Relaxed structures: Ge5Si2C3

Shear strain was applied to Ge5Si2C3 between [0001] and [11-20]. The strain is the decrease of the right angle between them, in hundredths of a radian. Indices refer to the conventional cell of the ordered crystal (R3m). Only the atoms relaxed in the strained cells.

Ge5Si2C3 (R3m), +1.2% shear strain between [0001] and [11-20], relaxed in PBE:
10
Lattice="0.0101 1.7344 -3.0041 0.0203 3.4689 0 14.8792 -1.6428 -1.0014" pbc="T T T"
C 6.718 1.778 -3.004
Si 8.609 1.781 -3.004
Ge 9.696 0.044 -2.003
C 11.724 0.06 -2.004
Ge 0.983 3.468 -2.003
Ge 3.461 3.514 -2.002
C 4.085 1.779 -1
Ge 6.084 1.778 -1.001
Si 12.257 1.795 -1.003
Ge 14.653 1.828 -1.002

Ge5Si2C3 (R3m), +2.4% shear strain between [0001] and [11-20], relaxed in PBE:
10
Lattice="0.0203 1.7344 -3.0041 0.0406 3.4689 0 14.869 -1.5511 -1.0014" pbc="T T T"
C 6.729 1.824 -3.002
Si 8.619 1.827 -3.004
Ge 9.696 0.086 -2.004
C 11.722 0.117 -2.008
Ge 1.005 3.465 -2.005
Ge 3.482 3.564 -1.997
C 4.097 1.828 -0.996
Ge 6.094 1.825 -0.999
Si 12.267 1.853 -1.007
Ge 14.661 1.918 -1.003

Ge5Si2C3 (R3m), +3.6% shear strain between [0001] and [11-20], relaxed in PBE:
10
Lattice="0.0304 1.7344 -3.0041 0.0608 3.4689 0 14.8589 -1.4594 -1.0014" pbc="T T T"
C 6.739 1.87 -2.999
Si 8.628 1.874 -3.005
Ge 9.695 0.13 -2.005
C 11.72 0.173 -2.015
Ge 1.029 3.46 -2.008
Ge 3.504 3.616 -1.989
C 4.11 1.878 -0.989
Ge 6.105 1.872 -0.995
Si 12.275 1.909 -1.015
Ge 14.668 2.007 -1.006
